Relaxed structures: InGa5Al2N8

In InGa5Al2N8, every N atom was replaced by P or As. Each began in the structure of InGa5Al2N8, and the atoms and the lattice relaxed within its symmetry.

InGa5Al2N8 (Cm), relaxed in PBE (VASP):
{"group": "Cm", "cell": {"a": 21.799, "b": 3.235, "c": 5.62, "beta": 104.89}, "sites": [["Al", "2a", 0.1242, 0.5, 0.9576], ["Al", "2a", 0.377, 0.5, 0.2111], ["Ga", "2a", 0.0017, 0.5, 0.1717], ["Ga", "2a", 0.0033, 0, 0.6673], ["Ga", "2a", 0.1262, 0, 0.4589], ["Ga", "2a", 0.2467, 0.5, 0.4075], ["Ga", "2a", 0.2484, 0, 0.9208], ["In", "2a", 0.3745, 0, 0.7084], ["N", "2a", 0.033, 0, 0.3653], ["N", "2a", 0.0332, 0.5, 0.8684], ["N", "2a", 0.1535, 0, 0.8304], ["N", "2a", 0.1536, 0.5, 0.3091], ["N", "2a", 0.2723, 0, 0.6062], ["N", "2a", 0.284, 0.5, 0.1174], ["N", "2a", 0.4071, 0, 0.0997], ["N", "2a", 0.4112, 0.5, 0.5501]]}
